Computed properties of ZrNbRu (I4mm)

This crystal was derived from Ta2Ru (I4/mmm) by replacing 50% of the Ta by Nb in an ordered pattern, then replacing Ta by Zr.

How was it computed?
r2SCAN: meta-GGA DFT (our DFT code), gave the structure
HSE06: hybrid DFT (our DFT code), relaxed for itself
PBEsol: plane-wave DFT (our DFT code), relaxed for itself

Computing times, on virtual CPUs of a shared Intel Xeon server
Method | k-points | One run
r2SCAN (our DFT code) | 12×12×12 | 78 s on 1 CPU
r2SCAN (VASP) | 12×12×12 | not given
PBEsol (our DFT code) | 12×12×12 | 1.7 min on 1 CPU
mBEEF (VASP) | 12×12×12 | not given
r2SCAN+SOC (our DFT code) | 12×12×12 | 3.5 min on 1 CPU
HISS (our DFT code) | 10×10×10 | 72 s on 4 CPUs
HSE06 (our DFT code) | 10×10×10 | 71 s on 4 CPUs
RPA@r2SCAN (VASP) | n/a | not given
PBEsol+DMFT (w2dynamics) | 18×18×18 | not given
One run is the wall time to compute the 3-atom cell from scratch, at fixed geometry with those k-points, plus any analysis of its bands, orbitals and charges, which differs between methods. The RPA's time for a cell covers about twenty starts of its program, on the primitive cell and several k-meshes, which count as one run. DMFT's k-points and times are for primitive cells, which can have fewer atoms, and one run covers its bands and all the iterations of its loop.

HSE06 tends to make a metal's bands too wide and its moments too large, so a GGA is often nearer to measurement. The density of states is a broadened average over interpolated bands, and can be 20% or more from the value at the Fermi level itself.

Where are the atoms?
The crystal is tetragonal (I4mm). Its primitive cell in JSON:
{"lattice_angstrom": [[0.0, -3.2194, 0.0], [3.2194, 0.0, 0.0], [1.6097, -1.6097, 5.1343]], "species": ["Ru", "Nb", "Zr"], "fractional": [[0.0056, 0.0056, 0.9888], [0.6542, 0.6542, 0.6916], [0.3402, 0.3402, 0.3196]]}

What is known of its stability?
At 0 K, r2SCAN finds no imaginary vibration at the zone centre. The RPA's numerical error is about 5 meV per atom in a crystal with a clear gap and 15 in one without, or at times three times that, so it doesn't resolve smaller differences. In RPA@r2SCAN (VASP), at the r2SCAN geometry, this crystal's formation energy from the elements is −0.348 eV/atom.

What does the calculation predict?
Property | Method and value
Formation energy (eV/atom) | r2SCAN gives −0.369, HSE06 gives −0.464, PBEsol gives −0.315
Volume per atom (Å³) | r2SCAN gives 17.74, HSE06 gives 17.52, PBEsol gives 17.28
Bulk modulus (GPa) | HSE06 gives 193, PBEsol gives 190
Density of states at E_F (states/eV per atom) | r2SCAN gives 0.39, HSE06 gives 0.30, PBEsol gives 0.43
Shear modulus (GPa) | HSE06 gives 100, PBEsol gives 84
Debye temperature from elasticity (K) | HSE06 gives 426, PBEsol gives 391

It has no band gap in r2SCAN, and the states at the Fermi level are mainly Nb d, Ru d and Zr d. It has none in HISS or HSE06 either. Dynamical mean-field theory (PBEsol+DMFT in w2dynamics; U = 3 eV and J = 0.48 eV on Nb d; U = 4.7 eV and J = 0.62 eV on Ru d) describes the paramagnet at 600 K. Such results depend on U and J. The paramagnet is a Fermi liquid. It has a mass enhancement of 1.1 and no large unscreened d moment.